Relaxed structures: Al4C3

Films of Al4C3 with (10-11) faces were cut to different thicknesses. Each has the bulk's composition, and bare surfaces. The in-plane lattice was held at the bulk's, and all atoms relaxed.

The (10-11) surface of Al4C3 (R-3m), 5.8 Å film, relaxed in PBE (VASP):
14
Lattice="3.3538 0 0 -1.6769 8.4292 0 0 0 17.5788" pbc="T T F"
C 1.677 5.808 6.814
Al 1.677 7.683 6.763
Al 1.677 3.887 6.991
C 1.677 0.23 7.466
C 0 3.339 7.753
Al 0 5.712 7.816
Al 0 1.42 8.095
Al 0 8.01 9.484
Al 0 3.718 9.762
C 0 6.091 9.826
C 0 0.771 10.113
Al 1.677 5.543 10.588
Al 1.677 1.747 10.815
C 1.677 3.622 10.765

The (10-11) surface of Al4C3 (R-3m), 8.7 Å film, relaxed in PBE (VASP):
21
Lattice="3.3538 0 0 -1.6769 8.4292 0 0 0 20.4641" pbc="T T F"
C 1.677 5.822 6.735
Al 1.677 7.711 6.75
Al 1.677 3.894 7.007
C 1.677 0.252 7.495
Al 0 5.767 7.74
C 0 3.343 7.798
Al 0 1.429 8.166
Al 0 7.997 9.461
C 0 6.075 9.71
Al 0 3.951 9.754
C 0 0.667 10.232
Al 1.677 5.812 10.71
C 1.677 3.689 10.754
Al 1.677 1.766 11.003
Al 1.677 8.335 12.298
Al 1.677 3.997 12.724
C 1.677 6.421 12.666
C 1.677 1.082 12.969
Al 0 5.869 13.457
Al 0 2.053 13.715
C 0 3.941 13.729

The (10-11) surface of Al4C3 (R-3m), 11.5 Å film, relaxed in PBE (VASP):
28
Lattice="3.3538 0 0 -1.6769 8.4292 0 0 0 23.3494" pbc="T T F"
C 1.677 5.831 6.706
Al 1.677 7.723 6.762
Al 1.677 3.899 6.993
C 1.677 0.275 7.511
Al 0 5.757 7.71
C 0 3.364 7.802
Al 0 1.451 8.176
Al 0 8.013 9.465
C 0 6.081 9.661
Al 0 3.957 9.771
C 0 0.687 10.265
Al 1.677 5.86 10.651
C 1.677 3.688 10.782
Al 1.677 1.773 11.079
Al 1.677 8.325 12.27
C 1.677 6.409 12.568
Al 1.677 4.237 12.698
C 1.677 0.981 13.084
Al 0 6.141 13.579
C 0 4.016 13.689
Al 0 2.084 13.884
Al 1.677 0.217 15.173
C 0 6.733 15.547
Al 0 4.34 15.639
C 0 1.393 15.838
Al 1.677 6.198 16.356
Al 1.677 2.375 16.588
C 1.677 4.266 16.643

The (10-11) surface of Al4C3 (R-3m), 14.4 Å film, relaxed in PBE (VASP):
35
Lattice="3.3538 0 0 -1.6769 8.4292 0 0 0 26.2347" pbc="T T F"
C 1.677 5.836 6.696
Al 1.677 7.727 6.769
Al 1.677 3.902 6.987
C 1.677 0.283 7.523
Al 0 5.756 7.7
C 0 3.37 7.8
Al 0 1.458 8.181
Al 0 8.016 9.474
C 0 6.082 9.644
Al 0 3.96 9.771
C 0 0.698 10.282
Al 1.677 5.86 10.631
C 1.677 3.695 10.787
Al 1.677 1.785 11.092
Al 1.677 8.339 12.277
C 1.677 6.417 12.524
Al 1.677 4.241 12.71
C 1.677 1.001 13.117
Al 0 6.19 13.525
C 0 4.013 13.711
Al 0 2.091 13.958
Al 1.677 0.216 15.142
C 0 6.736 15.448
Al 0 4.571 15.603
C 0 1.304 15.953
Al 1.677 6.471 16.464
C 1.677 4.349 16.591
Al 1.677 2.415 16.761
Al 0 0.544 18.053
C 1.677 7.061 18.434
Al 1.677 4.674 18.535
C 1.677 1.719 18.712
Al 0 6.529 19.248
Al 0 2.704 19.466
C 0 4.595 19.539
